Relaxed structures: La3Pt3Ni

Films of La3Pt3Ni with (100) faces were cut to different thicknesses. Each has the bulk's composition, and bare surfaces. Indices refer to the conventional cell of the ordered crystal (Imm2). The in-plane lattice was held at the bulk's, and all atoms relaxed.

La3Pt3Ni (Imm2), relaxed in PBEsol:
{"group": "Imm2", "cell": {"a": 4.027, "b": 4.307, "c": 18.324}, "sites": [["La", "2a", 0, 0, 0.6349], ["La", "2a", 0, 0, 0.9999], ["La", "2b", 0, 0.5, 0.8184], ["Ni", "2b", 0, 0.5, 0.3914], ["Pt", "2a", 0, 0, 0.1632], ["Pt", "2a", 0, 0, 0.4644], ["Pt", "2b", 0, 0.5, 0.2594]]}

The (100) surface of La3Pt3Ni (Imm2), 4.0 Å film, relaxed in r2SCAN:
14
Lattice="4.3331 0 0 0 18.6842 0 0 0 15.0133" pbc="T T F"
La 2.167 8.857 5.989
La 0 12.731 6.285
La 2.167 16.715 6.272
Pt 2.167 6.315 7.252
Ni 0 1.972 7.417
Pt 0 4.53 7.358
Pt 2.167 0.606 7.489
Pt 0 9.948 7.524
Ni 2.167 11.314 7.596
Pt 2.167 13.872 7.655
Pt 0 15.657 7.761
La 2.167 3.389 8.728
La 0 7.373 8.741
La 0 18.199 9.024

The (100) surface of La3Pt3Ni (Imm2), 4.0 Å film, relaxed in PBEsol:
14
Lattice="4.3071 0 0 0 18.3243 0 0 0 15.0133" pbc="T T F"
La 2.154 8.688 6.03
La 0 12.477 6.314
La 2.154 16.377 6.256
Pt 0 4.478 7.346
Pt 2.154 6.183 7.253
Pt 2.154 0.591 7.439
Ni 0 1.935 7.409
Pt 0 9.753 7.574
Ni 2.154 11.098 7.604
Pt 2.154 13.64 7.667
Pt 0 15.345 7.76
La 2.154 3.315 8.699
La 0 7.215 8.758
La 0 17.85 8.983

The (100) surface of La3Pt3Ni (Imm2), 6.0 Å film, relaxed in r2SCAN:
21
Lattice="4.3331 0 0 0 18.6842 0 0 0 17.0267" pbc="T T F"
Ni 0 2.013 6.417
Pt 2.167 0.772 6.467
Pt 0 4.423 6.536
Pt 2.167 6.146 6.486
La 2.167 8.937 6.568
La 2.167 16.607 6.584
La 0 12.687 6.869
La 0 0.335 8.513
La 2.167 3.449 8.513
La 0 6.547 8.513
Pt 0 9.757 8.513
Ni 2.167 11.333 8.513
Pt 2.167 13.999 8.513
Pt 0 15.926 8.513
La 0 12.687 10.158
La 2.167 16.607 10.442
Pt 0 4.423 10.491
Pt 2.167 6.146 10.541
La 2.167 8.937 10.459
Pt 2.167 0.772 10.56
Ni 0 2.013 10.61

The (100) surface of La3Pt3Ni (Imm2), 6.0 Å film, relaxed in PBEsol:
21
Lattice="4.3071 0 0 0 18.3243 0 0 0 17.0267" pbc="T T F"
Pt 2.154 0.744 6.505
Ni 0 1.978 6.452
Pt 2.154 6.035 6.515
Pt 0 4.381 6.558
La 2.154 8.798 6.574
La 2.154 16.247 6.599
La 0 12.43 6.868
La 0 0.294 8.513
La 2.154 3.374 8.513
La 0 6.471 8.513
Pt 0 9.578 8.513
Ni 2.154 11.108 8.513
Pt 2.154 13.716 8.513
Pt 0 15.584 8.513
La 0 12.43 10.158
La 2.154 16.247 10.427
Pt 2.154 0.744 10.521
Pt 0 4.381 10.469
Pt 2.154 6.035 10.512
La 2.154 8.798 10.453
Ni 0 1.978 10.575

The (100) surface of La3Pt3Ni (Imm2), 8.1 Å film, relaxed in r2SCAN:
28
Lattice="4.3331 0 0 0 18.6842 0 0 0 19.04" pbc="T T F"
La 2.167 8.823 6.162
Pt 2.167 6.092 6.639
La 2.167 16.652 6.57
Pt 0 4.421 6.722
La 0 12.718 6.735
Ni 0 2.002 6.756
Pt 2.167 0.8 6.882
Pt 0 9.803 7.859
Ni 2.167 11.336 7.908
Pt 2.167 13.897 8.237
Pt 0 15.835 8.264
La 2.167 3.457 8.479
La 0 6.759 8.563
La 0 0.198 8.885
La 2.167 9.54 10.156
La 2.167 16.101 10.477
La 0 12.799 10.561
Pt 0 4.555 10.803
Pt 2.167 6.493 10.776
Ni 0 1.993 11.132
Pt 2.167 0.461 11.181
Pt 0 10.142 12.158
La 2.167 3.375 12.306
Ni 2.167 11.344 12.284
Pt 2.167 13.763 12.318
Pt 0 15.435 12.401
La 0 7.31 12.47
La 0 18.166 12.878

The (100) surface of La3Pt3Ni (Imm2), 8.1 Å film, relaxed in PBEsol:
28
Lattice="4.3071 0 0 0 18.3243 0 0 0 19.04" pbc="T T F"
La 2.154 8.673 6.224
La 2.154 16.309 6.557
Pt 2.154 5.985 6.689
Ni 0 1.974 6.782
Pt 0 4.374 6.765
La 0 12.466 6.769
Pt 2.154 0.764 6.882
Pt 0 9.623 7.927
Ni 2.154 11.112 7.985
Pt 2.154 13.647 8.254
Pt 0 15.498 8.254
La 2.154 3.376 8.513
La 0 6.654 8.6
La 0 0.164 8.845
La 2.154 9.326 10.195
La 2.154 15.816 10.44
La 0 12.539 10.527
Pt 0 4.485 10.786
Pt 2.154 6.335 10.786
Pt 2.154 0.461 11.113
Ni 0 1.95 11.055
Pt 0 9.926 12.158
La 2.154 3.304 12.271
Ni 2.154 11.136 12.258
Pt 2.154 13.537 12.275
Pt 0 15.148 12.351
La 0 7.147 12.483
La 0 17.835 12.816

The (100) surface of La3Pt3Ni (Imm2), 10.1 Å film, relaxed in r2SCAN:
35
Lattice="4.3331 0 0 0 18.6842 0 0 0 21.0534" pbc="T T F"
La 2.167 8.947 6.35
Ni 0 2.018 6.477
Pt 2.167 6.173 6.543
La 2.167 16.456 6.55
Pt 2.167 0.733 6.563
Pt 0 4.444 6.567
La 0 12.664 6.92
Pt 0 9.818 8.188
La 2.167 3.433 8.32
Ni 2.167 11.287 8.281
Pt 0 15.807 8.35
La 0 0.158 8.494
La 0 6.765 8.473
Pt 2.167 13.848 8.469
Pt 2.167 0.881 10.527
Ni 0 2.161 10.527
Pt 0 4.532 10.527
Pt 2.167 6.272 10.527
La 2.167 9.378 10.527
La 0 12.766 10.527
La 2.167 16.217 10.527
La 0 0.158 12.56
La 0 6.765 12.58
Pt 2.167 13.848 12.585
La 2.167 3.433 12.733
Pt 0 15.807 12.703
Ni 2.167 11.287 12.772
Pt 0 9.818 12.865
La 0 12.664 14.134
Pt 2.167 0.733 14.491
Pt 0 4.444 14.486
Pt 2.167 6.173 14.51
La 2.167 16.456 14.504
Ni 0 2.018 14.576
La 2.167 8.947 14.703

The (100) surface of La3Pt3Ni (Imm2), 10.1 Å film, relaxed in PBEsol:
35
Lattice="4.3071 0 0 0 18.3243 0 0 0 21.0534" pbc="T T F"
La 2.154 8.793 6.403
Ni 0 1.984 6.544
Pt 2.154 0.7 6.614
Pt 0 4.394 6.622
Pt 2.154 6.055 6.601
La 2.154 16.139 6.569
La 0 12.428 6.961
Pt 0 9.635 8.232
Ni 2.154 11.081 8.33
La 2.154 3.358 8.377
Pt 0 15.479 8.365
La 0 0.13 8.519
La 0 6.653 8.512
Pt 2.154 13.616 8.491
Pt 2.154 0.788 10.527
Ni 0 2.08 10.527
Pt 0 4.446 10.527
Pt 2.154 6.153 10.527
La 2.154 9.201 10.527
La 0 12.502 10.527
La 2.154 15.914 10.527
La 0 0.13 12.534
La 0 6.653 12.541
Pt 2.154 13.616 12.562
La 2.154 3.358 12.676
Ni 2.154 11.081 12.724
Pt 0 15.479 12.688
Pt 0 9.635 12.821
La 0 12.428 14.092
Pt 2.154 0.7 14.439
Pt 0 4.394 14.431
Ni 0 1.984 14.51
Pt 2.154 6.055 14.453
La 2.154 16.139 14.484
La 2.154 8.793 14.65
